Relaxed structures from a DFT study of La on Zn's site in ZnO (P63mc)

They can include metastable forms and reference structures, such as a clean host or a free molecule. Learned potentials proposed many of the starting structures, and made any amorphous part.

A periodic cell (LaO36Zn35, charge +1), relaxed in r2SCAN:
72
Lattice="9.7064 0 0 4.8532 8.406 0 0 0 10.4233" pbc="T T T"
Zn 3.325 1.876 0.006
Zn 6.393 1.87 0.003
Zn 11.377 4.743 0.005
Zn 8.066 4.751 0.008
Zn 6.53 7.409 0.006
Zn 12.905 7.403 0.005
O 3.212 1.86 1.973
O 6.499 1.86 1.972
O 11.308 4.65 1.973
O 4.859 4.671 1.952
O 8.114 4.653 1.976
O 6.471 7.498 1.974
O 9.71 7.473 1.952
O 12.951 7.497 1.973
O 9.707 1.867 2.281
Zn 4.854 0.929 2.582
Zn 3.245 3.738 2.592
Zn 6.469 3.737 2.592
Zn 4.855 6.532 2.594
Zn 8.096 6.54 2.587
Zn 11.321 6.537 2.581
Zn 1.666 0.905 2.751
Zn 8.039 0.903 2.753
Zn 9.709 3.789 2.754
O 4.858 0.933 4.546
O 11.325 6.54 4.546
O 3.253 3.744 4.556
O 6.466 3.744 4.557
O 4.859 6.527 4.558
O 8.105 6.545 4.552
O 1.628 0.93 4.699
O 8.087 0.931 4.701
O 9.71 3.745 4.701
Zn 3.274 1.892 5.199
Zn 6.44 1.893 5.201
Zn 4.861 4.673 5.217
Zn 8.057 4.694 5.201
Zn 11.366 4.69 5.199
Zn 6.477 7.431 5.2
Zn 12.948 7.43 5.2
Zn 9.721 7.48 5.192
Zn 9.713 1.869 5.297
O 3.266 1.893 7.161
O 6.441 1.891 7.164
O 4.858 4.668 7.193
O 8.053 4.681 7.165
O 11.366 4.679 7.162
O 6.466 7.427 7.164
O 12.95 7.425 7.162
O 9.711 7.471 7.162
O 9.708 1.863 7.337
Zn 1.697 0.884 7.695
Zn 8.01 0.881 7.696
Zn 9.709 3.819 7.696
Zn 4.851 0.925 7.792
Zn 3.247 3.738 7.819
Zn 6.465 3.735 7.82
Zn 4.853 6.526 7.819
Zn 8.1 6.539 7.79
Zn 11.317 6.535 7.793
O 1.855 0.811 9.678
O 7.861 0.802 9.679
O 9.72 4.001 9.678
O 4.857 0.92 9.76
O 3.24 3.737 9.805
O 6.502 3.732 9.806
O 11.315 6.547 9.761
O 4.865 6.564 9.806
O 8.12 6.554 9.759
La 9.705 1.865 10.409
Zn 4.875 4.681 10.407
Zn 9.722 7.481 10.404

A periodic cell (LaO70Zn69, charge +1), relaxed in r2SCAN:
140
Lattice="9.7064 5.604 -5.2116 3.2355 11.208 5.2116 11.3242 -2.802 5.2116" pbc="T T T"
O 8.086 4.68 -3.234
O 11.311 4.69 -3.229
O 9.702 7.466 -2.97
Zn 6.467 3.725 -2.593
Zn 9.703 3.745 -2.587
Zn 8.027 6.501 -2.493
Zn 11.375 6.507 -2.482
O 19.151 3.582 -0.706
O 6.462 3.732 -0.62
O 9.69 3.749 -0.616
O 12.9 3.741 -0.625
O 16.08 3.71 -0.637
O 14.562 6.549 -0.607
O 12.948 9.342 -0.608
O 11.338 12.135 -0.609
O 8.074 6.529 -0.548
O 11.346 6.535 -0.536
O 9.716 9.359 -0.536
Zn 3.371 1.855 0.021
Zn 6.523 1.873 0.03
Zn 9.707 1.883 0.003
Zn 12.957 1.88 -0.004
Zn 4.85 4.666 0.011
Zn 8.07 4.654 0.04
Zn 11.299 4.657 0.048
Zn 14.5 4.681 0.011
Zn 17.644 4.655 0.008
Zn 6.449 7.463 0.039
Zn 9.706 7.471 0.028
Zn 16.18 7.476 0.032
Zn 8.067 10.256 0.048
Zn 14.56 10.273 0.044
Zn 12.949 13.072 0.031
Zn 12.961 7.492 0.053
Zn 11.353 10.278 0.054
O 4.828 -0.921 1.984
O 3.218 1.863 1.988
O 6.462 1.878 2.004
O 9.671 1.892 1.978
O 12.98 1.896 1.972
O 16.188 1.873 1.988
O 1.608 4.652 1.987
O 4.839 4.66 1.986
O 8.067 4.667 2.006
O 11.318 4.666 2.015
O 14.567 4.683 1.981
O 17.803 4.66 1.977
O 19.427 7.446 1.983
O 6.458 7.454 2.005
O 9.702 7.469 2.005
O 12.953 7.491 2.025
O 16.196 7.479 2.006
O 8.083 10.269 2.015
O 11.346 10.273 2.025
O 14.564 10.276 2.02
O 17.79 10.264 2.011
O 9.722 13.074 1.981
O 12.958 13.086 2.005
O 16.168 13.072 2.012
Zn 11.328 1.032 2.524
Zn 4.854 0.938 2.628
Zn 8.074 0.942 2.628
Zn 14.573 0.939 2.615
Zn 3.234 3.731 2.631
Zn 6.454 3.742 2.64
Zn 16.167 3.736 2.617
Zn 9.687 3.756 2.629
Zn 12.952 3.76 2.619
Zn 4.852 6.517 2.638
Zn 8.086 6.536 2.619
Zn 11.327 6.545 2.612
Zn 14.572 6.543 2.614
Zn 17.803 6.527 2.624
Zn 6.479 9.313 2.629
Zn 9.715 9.338 2.612
Zn 19.412 9.328 2.614
Zn 8.116 12.137 2.621
Zn 11.335 12.149 2.614
Zn 17.797 12.14 2.617
Zn 16.169 14.944 2.615
Zn 21.034 6.592 2.729
Zn 12.959 9.349 2.676
Zn 16.174 9.343 2.655
Zn 14.56 12.137 2.656
O 11.326 1.217 4.507
O 5.1 11.999 4.507
O 8.105 0.92 4.613
O 14.536 0.917 4.603
O 6.463 3.733 4.614
O 16.172 3.727 4.591
O 9.682 3.81 4.599
O 12.971 3.815 4.59
O 4.849 6.53 4.613
O 8.09 6.538 4.596
O 17.799 6.516 4.594
O 11.328 6.554 4.588
O 14.575 6.553 4.586
O 6.526 9.28 4.599
O 9.725 9.333 4.589
O 16.169 9.347 4.646
O 19.399 9.298 4.585
O 3.233 9.358 4.613
O 8.174 12.124 4.592
O 11.348 12.147 4.587
O 14.563 12.13 4.647
O 17.786 12.133 4.588
O 20.965 12.065 4.574
O 12.967 9.353 4.66
La 11.314 -0.942 5.169
Zn 9.649 1.982 5.229
Zn 13.002 1.988 5.231
Zn 8.057 4.695 5.246
Zn 11.327 4.696 5.216
Zn 14.592 4.71 5.24
Zn 6.478 7.43 5.246
Zn 9.705 7.47 5.209
Zn 12.95 7.46 5.203
Zn 16.19 7.463 5.212
Zn 4.924 10.164 5.229
Zn 21.014 10.212 5.223
Zn 8.116 10.26 5.218
Zn 11.319 10.286 5.204
Zn 17.816 10.276 5.206
Zn 22.563 12.95 5.221
Zn 19.396 13.061 5.224
Zn 14.571 10.279 5.313
O 11.325 4.638 7.193
O 14.565 4.654 7.214
O 12.939 7.42 7.184
O 16.181 7.428 7.188
O 9.703 7.467 7.19
O 11.279 10.295 7.184
O 17.839 10.289 7.183
O 14.556 10.271 7.366
Zn 12.845 9.282 7.732
Zn 16.265 9.291 7.735
Zn 12.948 3.73 7.838
Zn 11.304 6.508 7.809
Zn 14.561 6.517 7.839
Zn 9.672 9.332 7.809

A periodic cell (LaO36Zn35, charge +1), relaxed in HSE06:
72
Lattice="9.7064 0 0 4.8532 8.406 0 0 0 10.4233" pbc="T T T"
Zn 3.322 1.871 0.006
Zn 6.396 1.869 0.004
Zn 8.063 4.746 0.006
Zn 11.372 4.74 0.005
Zn 6.526 7.408 0.005
Zn 12.906 7.402 0.005
O 3.219 1.861 1.976
O 6.495 1.861 1.975
O 4.859 4.671 1.951
O 8.111 4.656 1.976
O 11.312 4.655 1.976
O 6.472 7.494 1.975
O 9.711 7.472 1.953
O 12.95 7.493 1.975
O 9.709 1.867 2.243
Zn 4.856 0.927 2.59
Zn 3.246 3.74 2.592
Zn 6.47 3.739 2.592
Zn 4.857 6.531 2.592
Zn 8.098 6.541 2.592
Zn 11.322 6.54 2.59
Zn 1.666 0.908 2.737
Zn 8.045 0.906 2.738
Zn 9.711 3.786 2.738
O 4.86 0.932 4.555
O 3.252 3.744 4.559
O 6.469 3.744 4.559
O 4.861 6.529 4.559
O 8.097 6.541 4.556
O 11.328 6.541 4.555
O 1.631 0.933 4.688
O 8.086 0.931 4.687
O 9.714 3.744 4.688
Zn 3.275 1.893 5.2
Zn 6.444 1.893 5.2
Zn 4.861 4.672 5.213
Zn 8.062 4.689 5.202
Zn 11.366 4.69 5.201
Zn 6.476 7.436 5.202
Zn 12.951 7.434 5.2
Zn 9.713 7.474 5.186
Zn 9.712 1.869 5.28
O 3.268 1.89 7.165
O 6.442 1.891 7.165
O 4.859 4.669 7.193
O 8.06 4.683 7.168
O 11.362 4.682 7.166
O 6.471 7.436 7.168
O 12.95 7.431 7.166
O 9.711 7.471 7.161
O 9.706 1.864 7.326
Zn 1.694 0.892 7.704
Zn 8.014 0.888 7.698
Zn 9.711 3.817 7.703
Zn 4.854 0.924 7.798
Zn 3.246 3.738 7.816
Zn 6.47 3.738 7.817
Zn 4.857 6.53 7.816
Zn 8.1 6.54 7.797
Zn 11.319 6.539 7.798
O 1.84 0.817 9.692
O 7.872 0.806 9.688
O 9.718 3.983 9.692
O 4.858 0.921 9.769
O 3.234 3.733 9.806
O 6.496 3.731 9.807
O 8.112 6.549 9.767
O 11.316 6.546 9.769
O 4.863 6.56 9.806
La 9.702 1.863 10.395
Zn 4.865 4.676 10.405
Zn 9.715 7.476 10.402

A periodic cell (LaO36Zn35, net moment 1 μB), relaxed in HSE06:
72
Lattice="9.7064 0 0 4.8532 8.406 0 0 0 10.4233" pbc="T T T"
Zn 3.336 1.867 0.003
Zn 6.406 1.867 0.003
Zn 8.072 4.738 0.004
Zn 11.381 4.736 0.003
Zn 6.539 7.399 0.002
Zn 12.914 7.397 0.003
O 4.87 4.67 1.944
O 9.723 7.471 1.948
O 3.23 1.86 1.971
O 6.508 1.86 1.971
O 8.123 4.654 1.972
O 11.323 4.654 1.972
O 6.484 7.495 1.97
O 12.962 7.494 1.971
O 9.723 1.865 2.224
Zn 4.868 0.925 2.587
Zn 3.258 3.739 2.587
Zn 6.479 3.739 2.589
Zn 4.869 6.529 2.588
Zn 8.11 6.539 2.588
Zn 11.333 6.538 2.588
Zn 1.678 0.906 2.734
Zn 8.059 0.907 2.733
Zn 9.722 3.783 2.732
O 4.871 0.93 4.551
O 3.263 3.743 4.554
O 6.479 3.743 4.556
O 4.871 6.529 4.555
O 8.111 6.539 4.553
O 11.337 6.54 4.553
O 1.639 0.931 4.685
O 8.102 0.931 4.684
O 9.724 3.737 4.684
Zn 3.286 1.891 5.192
Zn 6.458 1.891 5.194
Zn 4.872 4.672 5.209
Zn 8.075 4.687 5.195
Zn 11.376 4.687 5.194
Zn 6.488 7.434 5.194
Zn 12.962 7.434 5.195
Zn 9.725 7.474 5.187
Zn 9.725 1.867 5.287
O 3.281 1.889 7.157
O 6.457 1.888 7.159
O 4.87 4.669 7.186
O 8.073 4.679 7.161
O 11.372 4.679 7.16
O 6.484 7.431 7.16
O 12.961 7.432 7.16
O 9.723 7.47 7.161
O 9.723 1.861 7.335
Zn 1.713 0.885 7.698
Zn 8.025 0.886 7.7
Zn 9.722 3.817 7.702
Zn 4.867 0.924 7.793
Zn 3.257 3.737 7.81
Zn 6.48 3.736 7.811
Zn 4.868 6.529 7.811
Zn 8.111 6.536 7.792
Zn 11.331 6.536 7.792
O 1.849 0.812 9.686
O 7.893 0.81 9.691
O 9.727 3.965 9.691
O 4.871 0.916 9.762
O 3.24 3.727 9.797
O 6.505 3.727 9.798
O 8.125 6.541 9.76
O 11.325 6.541 9.762
O 4.872 6.56 9.798
La 9.725 1.852 10.37
Zn 4.873 4.672 10.397
Zn 9.725 7.472 10.398

A periodic cell (LaO36Zn35, charge +1), relaxed in DD-RSH-CAM:
72
Lattice="9.7064 0 0 4.8532 8.406 0 0 0 10.4233" pbc="T T T"
Zn 3.323 1.868 0.003
Zn 6.395 1.866 0.001
Zn 8.063 4.747 0.002
Zn 11.37 4.742 0.002
Zn 6.527 7.408 0.002
Zn 12.903 7.403 0.001
O 3.221 1.86 1.976
O 6.494 1.86 1.975
O 4.859 4.671 1.951
O 8.111 4.658 1.975
O 11.312 4.657 1.976
O 6.474 7.493 1.975
O 9.711 7.472 1.954
O 12.948 7.492 1.975
O 9.709 1.867 2.237
Zn 4.857 0.926 2.593
Zn 3.245 3.739 2.592
Zn 6.471 3.739 2.592
Zn 4.858 6.532 2.592
Zn 8.099 6.542 2.594
Zn 11.321 6.541 2.593
Zn 1.666 0.909 2.736
Zn 8.046 0.907 2.737
Zn 9.711 3.786 2.736
O 4.86 0.933 4.559
O 3.251 3.743 4.561
O 6.47 3.744 4.561
O 4.861 6.53 4.561
O 8.095 6.54 4.559
O 11.329 6.541 4.559
O 1.632 0.932 4.687
O 8.086 0.93 4.686
O 9.715 3.746 4.687
Zn 3.273 1.891 5.201
Zn 6.446 1.892 5.201
Zn 4.861 4.672 5.21
Zn 8.064 4.688 5.203
Zn 11.365 4.689 5.202
Zn 6.476 7.438 5.203
Zn 12.952 7.435 5.202
Zn 9.712 7.473 5.187
Zn 9.712 1.869 5.272
O 3.268 1.888 7.166
O 6.443 1.889 7.166
O 4.858 4.669 7.193
O 8.062 4.684 7.168
O 11.36 4.683 7.167
O 6.473 7.437 7.168
O 12.948 7.433 7.167
O 9.711 7.471 7.164
O 9.707 1.865 7.321
Zn 1.694 0.892 7.703
Zn 8.015 0.889 7.697
Zn 9.711 3.817 7.703
Zn 4.855 0.925 7.799
Zn 3.245 3.738 7.814
Zn 6.47 3.739 7.814
Zn 4.858 6.531 7.813
Zn 8.099 6.54 7.798
Zn 11.32 6.539 7.8
O 1.836 0.818 9.694
O 7.877 0.809 9.689
O 9.717 3.978 9.694
O 4.859 0.92 9.772
O 3.232 3.732 9.807
O 6.496 3.731 9.808
O 8.111 6.549 9.771
O 11.316 6.546 9.773
O 4.863 6.56 9.807
La 9.702 1.863 10.396
Zn 4.864 4.675 10.404
Zn 9.714 7.475 10.401

A periodic cell (LaO36Zn35, net moment 1 μB), relaxed in DD-RSH-CAM:
72
Lattice="9.7064 0 0 4.8532 8.406 0 0 0 10.4233" pbc="T T T"
Zn 3.338 1.864 -0.001
Zn 6.402 1.864 0
Zn 8.07 4.741 0
Zn 11.38 4.739 0
Zn 12.911 7.396 0
O 4.871 4.67 1.946
O 3.233 1.859 1.971
O 6.507 1.859 1.971
O 8.123 4.657 1.972
O 11.324 4.657 1.972
O 6.487 7.493 1.97
O 9.724 7.471 1.951
O 12.961 7.493 1.971
O 9.723 1.866 2.231
Zn 4.869 0.925 2.589
Zn 3.258 3.738 2.587
Zn 6.482 3.738 2.587
Zn 4.87 6.532 2.587
Zn 8.112 6.54 2.59
Zn 11.334 6.54 2.59
Zn 1.68 0.907 2.733
Zn 8.059 0.907 2.732
Zn 9.723 3.786 2.731
O 4.87 0.93 4.555
O 3.261 3.741 4.556
O 6.48 3.74 4.557
O 4.87 6.529 4.556
O 8.109 6.538 4.557
O 11.338 6.538 4.556
O 1.64 0.93 4.684
O 8.1 0.929 4.683
O 9.723 3.739 4.683
Zn 3.284 1.889 5.194
Zn 6.458 1.888 5.195
Zn 4.871 4.67 5.205
Zn 8.075 4.685 5.196
Zn 11.374 4.685 5.196
Zn 6.487 7.435 5.196
Zn 12.961 7.434 5.196
Zn 9.724 7.472 5.187
Zn 9.724 1.866 5.278
O 3.282 1.887 7.159
O 6.458 1.887 7.16
O 4.871 4.669 7.186
O 8.075 4.681 7.161
O 11.372 4.681 7.161
O 6.486 7.434 7.161
O 12.961 7.434 7.161
O 9.723 7.471 7.163
O 9.723 1.862 7.329
Zn 1.713 0.887 7.695
Zn 8.027 0.887 7.696
Zn 9.723 3.818 7.698
Zn 4.869 0.925 7.792
Zn 3.259 3.738 7.807
Zn 6.481 3.737 7.808
Zn 4.87 6.529 7.808
Zn 8.112 6.537 7.791
Zn 11.334 6.537 7.792
O 1.849 0.811 9.686
O 7.892 0.809 9.688
O 9.726 3.968 9.69
O 4.87 0.914 9.763
O 3.239 3.726 9.798
O 6.505 3.726 9.799
O 8.124 6.542 9.762
O 11.324 6.542 9.763
O 4.871 6.558 9.799
La 9.722 1.856 10.385
Zn 4.872 4.671 10.398
Zn 6.539 7.398 10.422
Zn 9.724 7.47 10.399
